Crystal record: K5LiSb2 (R-3m)

The starting structure is a calculated one from the Open Quantum Materials Database.

How was it computed?
We optimised the atoms and lattice with plane-wave r2SCAN in our DFT code, keeping the symmetry. We then ran r2SCAN+D3(BJ)-ATM+SOC (our DFT code) on the result. For comparison we relaxed it with PBEsol (our DFT code) and the machine-learned potential PET-OMAD-S+D3(BJ).

Computing times, on virtual CPUs of a shared AMD EPYC server
Method | k-points | One run
r2SCAN (our DFT code) | 5×5×5 | 54 s on 1 CPU
r2SCAN (VASP) | 5×5×5 | not given
PBEsol (our DFT code) | 5×5×5 | 25 s on 1 CPU
r2SCAN+D3(BJ)-ATM+SOC (our DFT code) | 5×5×5 | 47 s on 2 CPUs
OFR2 (VASP) | 5×5×5 | not given
HSE06 (our DFT code) | 3×3×3 | 66 s on 1 CPU
HISS (our DFT code) | 3×3×3 | 64 s on 1 CPU
PET-OMAD-S+D3(BJ) | n/a | under 1 s on 1 CPU
One run is the wall time to compute the 8-atom cell from scratch, at fixed geometry with those k-points, plus any analysis of its bands, orbitals and charges, which differs between methods. Semilocal runs correct the energies, forces and stresses of HSE06 (our DFT code) and HISS (our DFT code) for a coarse k-mesh, and a single run's time leaves them out.

What does the calculation predict?
Property | r2SCAN | PBEsol | r2SCAN+D3(BJ)-ATM+SOC | PET-OMAD-S+D3(BJ)
Band gap (eV) | 1.06 | 0.63 | 0.92 | n/a
Formation energy (eV/atom) | −0.571 | −0.426 | n/a | −0.468
Volume per atom (Å³) | 37.87 | 36.87 | n/a | 33.66
Bulk modulus (GPa) | n/a | 14 | n/a | 16
Harmonic-mean electron mass (m_e) | 0.181 | 0.136 | 0.178 | n/a
Harmonic-mean hole mass (m_e) | n/a | n/a | 1.13 | n/a
Shear modulus (GPa) | n/a | 5 | n/a | 7

In r2SCAN the gap is indirect; the valence edge is mainly Sb p; the conduction edge is mainly K s and Sb s. The hybrid HISS in our DFT code disagrees on the band gap, giving 1.34 eV.

What is known of its stability?
At 0 K, PBEsol finds no imaginary vibration at the zone centre.

Where are the atoms?
The crystal is trigonal (R-3m). Its primitive cell in POSCAR format:
K5LiSb2
1.0
2.9939 5.1855 0
-2.9939 5.1855 0
0 -3.457 9.7571
Li K Sb
1 5 2
Direct
0.5 0.5 0.5
0 0 0
0.1268 0.1268 0.3805
0.8732 0.8732 0.6195
0.2843 0.2843 0.8529
0.7157 0.7157 0.1471
0.4102 0.4102 0.2305
0.5898 0.5898 0.7695